Relaxed structures: Sn4Se5S3

One point defect at a time was put into Sn4Se5S3: Se vacancy (site 1 of 3); S-on-Sn antisite (next to 1 S and 5 Se); Se-on-Sn antisite (next to 3 S and 3 Se). The perfect cell has 24 atoms. Its lattice was held, and the atoms relaxed.

Sn4Se5S3 (Cm), relaxed in r2SCAN (VASP):
{"group": "Cm", "cell": {"a": 13.135, "b": 7.532, "c": 7.697, "beta": 125.3}, "sites": [["S", "2a", 0.1163, 0.5, 0.8501], ["S", "2a", 0.1309, 0, 0.8666], ["S", "2a", 0.1323, 0, 0.4011], ["Se", "2a", 0.1255, 0.5, 0.3754], ["Se", "4b", 0.3717, 0.2532, 0.3734], ["Se", "4b", 0.3772, 0.2539, 0.8788], ["Sn", "2a", 0.373, 0, 0.1233], ["Sn", "2a", 0.3744, 0, 0.6263], ["Sn", "4b", 0.125, 0.2486, 0.6265]]}

Sn4Se5S3 (Cm), relaxed in PBEsol (VASP):
{"group": "Cm", "cell": {"a": 13.016, "b": 7.456, "c": 7.637, "beta": 125.29}, "sites": [["S", "2a", 0.1176, 0.5, 0.8541], ["S", "2a", 0.1294, 0, 0.8676], ["S", "2a", 0.1308, 0, 0.3971], ["Se", "2a", 0.1274, 0.5, 0.3738], ["Se", "4b", 0.3699, 0.2568, 0.3718], ["Se", "4b", 0.3789, 0.2574, 0.8807], ["Sn", "2a", 0.373, 0, 0.1235], ["Sn", "2a", 0.3743, 0, 0.6264], ["Sn", "4b", 0.1249, 0.2488, 0.6264]]}

A neutral Se vacancy (site 1 of 3) in Sn4Se5S3 (Cm), 24-atom cell, relaxed in r2SCAN (VASP):
23
Lattice="5.3256 5.3256 0 -5.4034 0.0778 5.3797 5.4041 -5.4041 10.6826" pbc="T T T"
Sn -1.377 1.377 4
Se 1.297 1.458 4.18
Se 3.868 4.029 4.18
Sn 1.471 -1.471 4.518
S -1.374 1.374 6.668
S 3.803 1.523 6.656
Sn -1.712 -1.175 6.771
Sn 1.175 1.712 6.771
S 1.152 4.173 7.183
Se 4.052 -1.423 9.214
Sn 4.043 1.283 9.202
Se 6.749 1.273 9.214
Sn 6.746 -1.42 9.251
Se -1.065 -1.339 9.265
Se 1.339 1.065 9.265
S 4.098 1.228 11.824
Sn 1.379 -4.024 11.95
Sn 4.024 -1.379 11.95
S 1.434 -1.434 12.014
Se 6.728 -1.403 11.98
S 3.973 -3.973 12.072
Se 1.324 -4.031 14.671
Se 4.031 -1.324 14.671

A neutral Se vacancy (site 1 of 3) in Sn4Se5S3 (Cm), 24-atom cell, relaxed in PBEsol (VASP):
23
Lattice="5.2725 5.2725 0 -5.3575 0.085 5.3334 5.3582 -5.3582 10.5826" pbc="T T T"
Sn -1.36 1.36 3.946
Se 1.314 1.453 4.123
Se 3.819 3.959 4.123
Sn 1.459 -1.459 4.484
S -1.396 1.396 6.602
S 3.765 1.508 6.584
Sn -1.698 -1.148 6.716
Sn 1.148 1.698 6.716
S 1.11 4.162 7.134
Se 3.996 -1.428 9.115
Sn 3.999 1.273 9.125
Se 6.701 1.276 9.115
Sn 6.689 -1.417 9.168
Se -1.036 -1.294 9.21
Se 1.294 1.036 9.21
S 4.042 1.231 11.735
Sn 1.368 -3.99 11.837
Sn 3.99 -1.368 11.837
S 3.956 -3.956 11.93
S 1.405 -1.405 11.89
Se 6.692 -1.419 11.891
Se 1.3 -4.02 14.547
Se 4.02 -1.3 14.547

A neutral S-on-Sn antisite (next to 1 S and 5 Se) in Sn4Se5S3 (Cm), 24-atom cell, relaxed in r2SCAN (VASP):
24
Lattice="5.3256 5.3256 0 -5.4034 0.0778 5.3797 5.4041 -5.4041 10.6826" pbc="T T T"
Se 1.363 1.216 4.001
Sn -1.365 1.365 3.993
Se 4.11 3.962 4.001
S 1.257 -1.257 4.201
Se 1.353 -1.353 6.524
S -1.282 1.282 6.582
S 1.34 3.986 6.61
Sn -1.488 -1.301 6.757
S 3.886 1.44 6.794
Sn 1.301 1.488 6.757
Sn 6.715 -1.389 9.321
Se 3.991 -1.345 9.326
Se 6.671 1.335 9.326
Se -1.345 -1.238 9.423
Se 1.238 1.345 9.423
Sn 3.927 1.398 9.395
Sn 1.348 -3.997 12.03
Se 6.713 -1.387 12.037
Sn 3.997 -1.348 12.03
S 4.075 1.25 11.987
S 3.945 -3.945 12.093
S 1.395 -1.395 12.111
Se 1.332 -4.037 14.734
Se 4.037 -1.332 14.734

A neutral S-on-Sn antisite (next to 1 S and 5 Se) in Sn4Se5S3 (Cm), 24-atom cell, relaxed in PBEsol (VASP):
24
Lattice="5.2725 5.2725 0 -5.3575 0.085 5.3334 5.3582 -5.3582 10.5826" pbc="T T T"
Sn -1.324 1.324 3.937
Se 1.387 1.253 3.924
Se 4.02 3.886 3.924
S 1.321 -1.321 4.043
Se 1.355 -1.355 6.503
S -1.294 1.294 6.528
Sn -1.422 -1.282 6.65
Sn 1.282 1.422 6.65
S 3.855 1.417 6.741
S 1.301 3.971 6.712
Sn 6.655 -1.383 9.239
Se 3.918 -1.34 9.227
Se 6.613 1.354 9.227
Sn 3.89 1.382 9.328
Se -1.417 -1.183 9.372
Se 1.183 1.417 9.372
Sn 1.338 -3.96 11.928
S 3.922 -3.922 11.944
Se 6.67 -1.397 11.939
Sn 3.96 -1.338 11.928
S 4.016 1.257 11.902
S 1.362 -1.362 11.99
Se 1.313 -4.017 14.618
Se 4.017 -1.313 14.618

A neutral Se-on-Sn antisite (next to 3 S and 3 Se) in Sn4Se5S3 (Cm), 24-atom cell, relaxed in r2SCAN (VASP):
24
Lattice="5.3256 5.3256 0 -5.4034 0.0778 5.3797 5.4041 -5.4041 10.6826" pbc="T T T"
Sn 1.348 -1.342 3.944
Sn -1.399 1.363 4.044
Se 1.311 1.367 3.989
Se 3.953 3.979 4.01
S -1.291 1.26 6.635
Se -1.311 -1.301 6.694
Se 1.284 -1.334 6.7
Sn 1.308 1.42 6.698
S 3.913 1.461 6.757
S 1.314 3.977 6.763
Se 3.992 -1.353 9.316
Sn 6.708 -1.389 9.331
Se 6.704 1.326 9.332
Se -1.34 -1.255 9.4
Se 1.29 1.361 9.398
Sn 3.996 1.365 9.352
Sn 1.345 -4 12.046
Sn 3.989 -1.352 12.044
Se 6.698 -1.385 12.042
S 4.071 1.258 11.952
S 3.931 -3.947 12.123
S 1.393 -1.397 12.111
Se 1.296 -4.016 14.75
Se 4.009 -1.324 14.755

A neutral Se-on-Sn antisite (next to 3 S and 3 Se) in Sn4Se5S3 (Cm), 24-atom cell, relaxed in PBEsol (VASP):
24
Lattice="5.2725 5.2725 0 -5.3575 0.085 5.3334 5.3582 -5.3582 10.5826" pbc="T T T"
Sn 1.332 -1.326 3.923
Se 1.304 1.375 3.932
Sn -1.401 1.347 4.016
Se 3.885 3.916 3.96
Se -1.324 -1.294 6.642
S -1.305 1.261 6.597
Sn 1.288 1.392 6.634
Se 1.295 -1.341 6.663
S 3.891 1.453 6.672
S 1.322 3.96 6.683
Se 3.935 -1.355 9.209
Sn 6.647 -1.379 9.245
Se 6.661 1.33 9.225
Se -1.306 -1.213 9.311
Se 1.259 1.338 9.328
Sn 3.96 1.355 9.263
Sn 1.333 -3.961 11.935
Sn 3.955 -1.34 11.936
S 4.016 1.264 11.854
S 3.908 -3.928 12
S 1.366 -1.367 11.985
Se 6.657 -1.394 11.953
Se 1.255 -3.991 14.634
Se 3.989 -1.297 14.642
